Relaxed structures: GeO2

In GeO2, one O atom in 16 was replaced by H or Br. All runs used one cell of 24 atoms, in which the atoms and the lattice relaxed.

H substituting for O in GeO2 (P42/mnm), 1 in 16, relaxed in r2SCAN:
{"group": "Imm2", "cell": {"a": 6.31, "b": 11.511, "c": 6.321}, "sites": [["Ge", "2a", 0, 0, 0.9683], ["Ge", "2b", 0, 0.5, 0.0018], ["Ge", "4d", 0, 0.1276, 0.4921], ["Ge", "4d", 0, 0.2507, 0.0011], ["Ge", "4d", 0, 0.3763, 0.503], ["H", "2a", 0, 0, 0.3324], ["O", "2a", 0, 0, 0.6889], ["O", "2b", 0, 0.5, 0.3079], ["O", "2b", 0, 0.5, 0.6945], ["O", "4d", 0, 0.2491, 0.6924], ["O", "4d", 0, 0.2569, 0.3044], ["O", "8e", 0.1905, 0.1225, 0.0091], ["O", "8e", 0.1925, 0.3754, 0.996]]}

H substituting for O in GeO2 (P42/mnm), 1 in 16, relaxed in PBEsol:
{"group": "Imm2", "cell": {"a": 6.327, "b": 11.58, "c": 6.35}, "sites": [["Ge", "2a", 0, 0, 0.0309], ["Ge", "2b", 0, 0.5, 0.9985], ["Ge", "4d", 0, 0.1278, 0.5064], ["Ge", "4d", 0, 0.2505, 0.9992], ["Ge", "4d", 0, 0.3764, 0.4971], ["H", "2a", 0, 0, 0.6699], ["O", "2a", 0, 0, 0.312], ["O", "2b", 0, 0.5, 0.3054], ["O", "2b", 0, 0.5, 0.6926], ["O", "4d", 0, 0.249, 0.3074], ["O", "4d", 0, 0.2557, 0.695], ["O", "8e", 0.1906, 0.1224, 0.9907], ["O", "8e", 0.1932, 0.3755, 0.0044]]}

H substituting for O in GeO2 (P42/mnm), 1 in 16, relaxed in r2SCAN+rVV10:
{"group": "Imm2", "cell": {"a": 6.288, "b": 11.511, "c": 6.292}, "sites": [["Ge", "2a", 0, 0, 0.97], ["Ge", "2b", 0, 0.5, 0.0019], ["Ge", "4d", 0, 0.1275, 0.4917], ["Ge", "4d", 0, 0.2507, 0.0008], ["Ge", "4d", 0, 0.3763, 0.5032], ["H", "2a", 0, 0, 0.3298], ["O", "2a", 0, 0, 0.6889], ["O", "2b", 0, 0.5, 0.3076], ["O", "2b", 0, 0.5, 0.6951], ["O", "4d", 0, 0.2489, 0.6929], ["O", "4d", 0, 0.2569, 0.3041], ["O", "8e", 0.191, 0.1226, 0.0095], ["O", "8e", 0.1929, 0.3755, 0.9958]]}

H substituting for O in GeO2 (P42/mnm), 1 in 16, relaxed in HSE06:
{"group": "Imm2", "cell": {"a": 6.31, "b": 11.476, "c": 6.327}, "sites": [["Ge", "2a", 0, 0, 0.9668], ["Ge", "2b", 0, 0.5, 0.0018], ["Ge", "4d", 0, 0.1279, 0.4924], ["Ge", "4d", 0, 0.2507, 0.0017], ["Ge", "4d", 0, 0.3764, 0.503], ["H", "2a", 0, 0, 0.3333], ["O", "2a", 0, 0, 0.6886], ["O", "2b", 0, 0.5, 0.3084], ["O", "2b", 0, 0.5, 0.694], ["O", "4d", 0, 0.2493, 0.692], ["O", "4d", 0, 0.2571, 0.3048], ["O", "8e", 0.1899, 0.1224, 0.0089], ["O", "8e", 0.1921, 0.3754, 0.9958]]}

Br substituting for O in GeO2 (P42/mnm), 1 in 16, relaxed in r2SCAN:
{"group": "Imm2", "cell": {"a": 6.266, "b": 11.668, "c": 7.027}, "sites": [["Br", "2a", 0, 0, 0.2865], ["Ge", "2a", 0, 0, 0.9299], ["Ge", "2b", 0, 0.5, 0.0369], ["Ge", "4d", 0, 0.1444, 0.5265], ["Ge", "4d", 0, 0.2461, 0.0479], ["Ge", "4d", 0, 0.3801, 0.4958], ["O", "2a", 0, 0, 0.6754], ["O", "2b", 0, 0.5, 0.3059], ["O", "2b", 0, 0.5, 0.6603], ["O", "4d", 0, 0.2503, 0.3141], ["O", "4d", 0, 0.2662, 0.6763], ["O", "8e", 0.1888, 0.1256, 0.9754], ["O", "8e", 0.1938, 0.3675, 0.0206]]}

Br substituting for O in GeO2 (P42/mnm), 1 in 16, relaxed in PBEsol:
{"group": "Imm2", "cell": {"a": 6.301, "b": 11.821, "c": 6.772}, "sites": [["Br", "2a", 0, 0, 0.2854], ["Ge", "2a", 0, 0, 0.9357], ["Ge", "2b", 0, 0.5, 0.0188], ["Ge", "4d", 0, 0.1458, 0.5272], ["Ge", "4d", 0, 0.2486, 0.0249], ["Ge", "4d", 0, 0.38, 0.4984], ["O", "2a", 0, 0, 0.6735], ["O", "2b", 0, 0.5, 0.3089], ["O", "2b", 0, 0.5, 0.6809], ["O", "4d", 0, 0.2517, 0.3149], ["O", "4d", 0, 0.2646, 0.6937], ["O", "8e", 0.1908, 0.1258, 0.9775], ["O", "8e", 0.1943, 0.3697, 0.0171]]}

Br substituting for O in GeO2 (P42/mnm), 1 in 16, relaxed in r2SCAN+rVV10:
{"group": "Imm2", "cell": {"a": 6.253, "b": 11.777, "c": 6.732}, "sites": [["Br", "2a", 0, 0, 0.2858], ["Ge", "2a", 0, 0, 0.9361], ["Ge", "2b", 0, 0.5, 0.0205], ["Ge", "4d", 0, 0.1461, 0.5279], ["Ge", "4d", 0, 0.2485, 0.0237], ["Ge", "4d", 0, 0.38, 0.4976], ["O", "2a", 0, 0, 0.6742], ["O", "2b", 0, 0.5, 0.3076], ["O", "2b", 0, 0.5, 0.6786], ["O", "4d", 0, 0.2515, 0.3145], ["O", "4d", 0, 0.2651, 0.6945], ["O", "8e", 0.1913, 0.1258, 0.9765], ["O", "8e", 0.1955, 0.3686, 0.0186]]}

Br substituting for O in GeO2 (P42/mnm), 1 in 16, relaxed in HSE06:
{"group": "Imm2", "cell": {"a": 6.258, "b": 11.618, "c": 7.097}, "sites": [["Br", "2a", 0, 0, 0.2882], ["Ge", "2a", 0, 0, 0.9277], ["Ge", "2b", 0, 0.5, 0.0387], ["Ge", "4d", 0, 0.1442, 0.5256], ["Ge", "4d", 0, 0.2453, 0.0526], ["Ge", "4d", 0, 0.3802, 0.4945], ["O", "2a", 0, 0, 0.6753], ["O", "2b", 0, 0.5, 0.3055], ["O", "2b", 0, 0.5, 0.6559], ["O", "4d", 0, 0.2502, 0.3143], ["O", "4d", 0, 0.2665, 0.6717], ["O", "8e", 0.1875, 0.125, 0.9766], ["O", "8e", 0.1937, 0.3664, 0.0212]]}
